Monoclinic Hf3Zr2S10 from first principles

The starting structure is that of HfS2 (P-3m1), with 2/5 of the Hf replaced by Zr in one ordered arrangement.

We optimised the atoms and lattice with plane-wave PBE+D3(BJ) in VASP, keeping the symmetry. For comparison we relaxed it with the machine-learned potential MACE-MPA-0+D3(BJ).

Computing times, on virtual CPUs of a shared server
Method | k-points | One run
PBE+D3(BJ) (VASP) | 7×4×7 | 4.8 min on 4 CPUs
MACE-MPA-0+D3(BJ) | n/a | under 1 s on 1 CPU
One run is the wall time to compute the 15-atom cell from scratch, at fixed geometry with those k-points, plus any analysis of its bands, orbitals and charges, which differs between methods.

The formation energy's elemental references include the S8 molecule.

Monoclinic, C2/m (No. 12), with a = 31.279 Å, b = 3.614 Å, c = 5.739 Å, β = 90.0°
S 4i (0.1673, 0, 0.746), 4i (0.6341, 0, 0.255), 4i (0.4338, 0, 0.255), 4i (0.0329, 0, 0.254), 4i (0.2333, 0, 0.253)
Zr 4i (0.8999, 0, 0)
Hf 4i (0.2998, 0, 0.000), 2b (0, 1/2, 0)

Hf has 6 S at 2.53 to 2.54 Å; Zr has 6 S at 2.55 to 2.56 Å.

Property | Method and value
Band gap (eV) | PBE+D3(BJ) gives 0.75
Formation energy (eV/atom) | PBE+D3(BJ) gives −1.682, MACE-MPA-0+D3(BJ) gives −1.675
Volume per atom (Å³) | PBE+D3(BJ) gives 21.62, MACE-MPA-0+D3(BJ) gives 21.74
Bulk modulus (GPa) | MACE-MPA-0+D3(BJ) gives 47
Harmonic-mean hole mass (m_e) | PBE+D3(BJ) gives 0.64

In PBE+D3(BJ) the gap is indirect; the valence edge is mainly S p; the conduction edge is mainly Zr d and Hf d.

At 0 K, MACE-MPA-0+D3(BJ) finds no imaginary vibration in a supercell of 60 atoms.